MoInO4 (P21/c)

MoInO4 was built from WInO4 (P21/c) by replacing W by Mo.

How was it computed?
Structure relaxed by r2SCAN in the program VASP. Relaxed separately: PBEsol (VASP) and the machine-learned potential SevenNet-0.

Computing times, on virtual CPUs of a shared Intel Xeon server
Method | k-points | One run
r2SCAN (VASP) | 6×7×6 | not given
PBEsol (VASP) | 6×7×6 | not given
HSE06 (VASP) | 4×4×4 | not given
SevenNet-0 | n/a | under 1 s on 1 CPU
PBEsol+DMFT (w2dynamics) | 8×6×6 | 14 min on 8 CPUs
One run is the wall time to compute the 12-atom cell from scratch, at fixed geometry with those k-points, plus any analysis of its bands, orbitals and charges, which differs between methods. DMFT's k-points and times are for primitive cells, which can have fewer atoms, and one run covers its bands and all the iterations of its loop.

r2SCAN tends to overstate a metal's moments. r2SCAN often misses the gap of magnetic compounds like this one. The density of states is a broadened average over interpolated bands, and can be 20% or more from the value at the Fermi level itself. The spins were started parallel, and another order may lie lower.

Where are the atoms?
Monoclinic, P21/c (No. 14), with a = 5.707 Å, b = 4.777 Å, c = 5.678 Å, β = 110.8°
O 4e (0.173, 0.174, 0.371), 4e (0.627, 0.279, 0.321)
In 2a (0, 0, 0)
Mo 2d (1/2, 0, 1/2)

What is known of its stability?
At 0 K, SevenNet-0 finds it unstable, with imaginary vibration at the zone centre (down to 362i cm⁻¹).

What does the calculation predict?
Method | Formation energy (eV/atom) | Spin moment per atom (μB) | Volume per atom (Å³) | Density of states within 0.4 eV of E_F (states/eV per atom)
r2SCAN | −1.982 | 0.16 | 12.06 | 0.25
PBEsol | n/a | 0.07 | n/a | 0.41
SevenNet-0 | n/a | n/a | 12.61 | n/a

It has no band gap in r2SCAN, and the states at the Fermi level are mainly Mo d and O p. Dynamical mean-field theory (PBEsol+DMFT in w2dynamics; U = 3.7 eV and J = 0.53 eV on Mo d; a static U of 8 eV on O p) describes the paramagnet at 600 K. Such results depend on U and J, and some true Mott insulators stay metals. The paramagnet is a Fermi liquid. It has a mass enhancement of 1.6 and no large unscreened d moment.